Relaxed structures: GaAlB2Sb4

In GaAlB2Sb4, every B atom was replaced by As or In. Each began in the structure of GaAlB2Sb4, and the atoms and the lattice relaxed within its symmetry.

GaAlB2Sb4 (Cm), relaxed in HSE06 (our DFT code):
{"group": "Cm", "cell": {"a": 13.226, "b": 3.983, "c": 7.079, "beta": 99.34}, "sites": [["Al", "2a", 0.2465, 0.5, 0.246], ["B", "2a", 0.2547, 0, 0.7664], ["B", "2a", 0.4962, 0.5, 0.9797], ["Ga", "2a", 0.0041, 0.5, 0.502], ["Sb", "2a", 0.0454, 0.5, 0.1481], ["Sb", "2a", 0.0783, 0, 0.7164], ["Sb", "2a", 0.3043, 0, 0.4733], ["Sb", "2a", 0.3205, 0.5, 0.9181]]}

GaAlB2Sb4 (Cm), relaxed in HISS+SOC (our DFT code):
{"group": "Cm", "cell": {"a": 13.172, "b": 3.963, "c": 7.045, "beta": 99.34}, "sites": [["Al", "2a", 0.2465, 0.5, 0.2462], ["B", "2a", 0.2546, 0, 0.7659], ["B", "2a", 0.4962, 0.5, 0.9799], ["Ga", "2a", 0.004, 0.5, 0.5021], ["Sb", "2a", 0.0456, 0.5, 0.1489], ["Sb", "2a", 0.078, 0, 0.7156], ["Sb", "2a", 0.3048, 0, 0.4732], ["Sb", "2a", 0.3204, 0.5, 0.9182]]}

GaAlB2Sb4 (Cm), relaxed in AM05 (SIESTA):
{"group": "Cm", "cell": {"a": 13.285, "b": 4.004, "c": 7.107, "beta": 99.33}, "sites": [["Al", "2a", 0.2466, 0.5, 0.2456], ["B", "2a", 0.2546, 0, 0.7661], ["B", "2a", 0.4964, 0.5, 0.9807], ["Ga", "2a", 0.004, 0.5, 0.502], ["Sb", "2a", 0.0456, 0.5, 0.1488], ["Sb", "2a", 0.0781, 0, 0.7163], ["Sb", "2a", 0.3044, 0, 0.4726], ["Sb", "2a", 0.3204, 0.5, 0.9179]]}

GaAlAs2Sb4 (Cm), relaxed in PBEsol (our DFT code):
{"group": "Cm", "cell": {"a": 13.386, "b": 5.618, "c": 5.649, "beta": 112.78}, "sites": [["Al", "2a", 0.2637, 0.5, 0.3194], ["As", "2a", 0.0184, 0, 0.0711], ["As", "2a", 0.2665, 0, 0.8193], ["Ga", "2a", 0.0116, 0.5, 0.5793], ["Sb", "2a", 0.0451, 0.5, 0.1139], ["Sb", "2a", 0.0498, 0, 0.6193], ["Sb", "2a", 0.2936, 0, 0.3687], ["Sb", "2a", 0.3014, 0.5, 0.8592]]}

GaAlAs2Sb4 (Cm), relaxed in HSE06 (our DFT code):
{"group": "Cm", "cell": {"a": 13.583, "b": 5.606, "c": 5.697, "beta": 111.27}, "sites": [["Al", "2a", 0.2588, 0.5, 0.3071], ["As", "2a", 0.0153, 0, 0.0628], ["As", "2a", 0.2657, 0, 0.8154], ["Ga", "2a", 0.0074, 0.5, 0.5737], ["Sb", "2a", 0.0463, 0.5, 0.1164], ["Sb", "2a", 0.0557, 0, 0.6362], ["Sb", "2a", 0.2955, 0, 0.3793], ["Sb", "2a", 0.3052, 0.5, 0.859]]}

GaAlIn2Sb4 (Cm), relaxed in PBEsol (our DFT code):
{"group": "Cm", "cell": {"a": 14.818, "b": 4.466, "c": 7.756, "beta": 99.92}, "sites": [["Al", "2a", 0.2522, 0.5, 0.2552], ["Ga", "2a", 0.4985, 0, 0.4962], ["In", "2a", 0.0014, 0, 0.004], ["In", "2a", 0.248, 0, 0.7436], ["Sb", "2a", 0.0552, 0, 0.6725], ["Sb", "2a", 0.0693, 0.5, 0.2041], ["Sb", "2a", 0.3089, 0.5, 0.9482], ["Sb", "2a", 0.3165, 0, 0.4262]]}

GaAlIn2Sb4 (Cm), relaxed in HSE06 (our DFT code):
{"group": "Cm", "cell": {"a": 14.872, "b": 4.483, "c": 7.786, "beta": 99.91}, "sites": [["Al", "2a", 0.2522, 0.5, 0.2549], ["Ga", "2a", 0.4984, 0, 0.4957], ["In", "2a", 0.0014, 0, 0.0041], ["In", "2a", 0.2481, 0, 0.7442], ["Sb", "2a", 0.0552, 0, 0.6728], ["Sb", "2a", 0.0695, 0.5, 0.2035], ["Sb", "2a", 0.309, 0.5, 0.9486], ["Sb", "2a", 0.3161, 0, 0.4262]]}

GaAlIn2Sb4 (Cm), relaxed in HISS+SOC (our DFT code):
{"group": "Cm", "cell": {"a": 14.782, "b": 4.455, "c": 7.738, "beta": 99.92}, "sites": [["Al", "2a", 0.2521, 0.5, 0.2549], ["Ga", "2a", 0.4986, 0, 0.4961], ["In", "2a", 0.0013, 0, 0.0038], ["In", "2a", 0.2481, 0, 0.7442], ["Sb", "2a", 0.0554, 0, 0.6729], ["Sb", "2a", 0.0691, 0.5, 0.2033], ["Sb", "2a", 0.309, 0.5, 0.9479], ["Sb", "2a", 0.3164, 0, 0.4268]]}

GaAlIn2Sb4 (Cm), relaxed in AM05 (SIESTA):
{"group": "Cm", "cell": {"a": 14.922, "b": 4.498, "c": 7.811, "beta": 99.92}, "sites": [["Al", "2a", 0.2521, 0.5, 0.2552], ["Ga", "2a", 0.4985, 0, 0.4959], ["In", "2a", 0.0014, 0, 0.0038], ["In", "2a", 0.2482, 0, 0.7441], ["Sb", "2a", 0.0553, 0, 0.6726], ["Sb", "2a", 0.0694, 0.5, 0.2035], ["Sb", "2a", 0.3089, 0.5, 0.9487], ["Sb", "2a", 0.3162, 0, 0.4262]]}
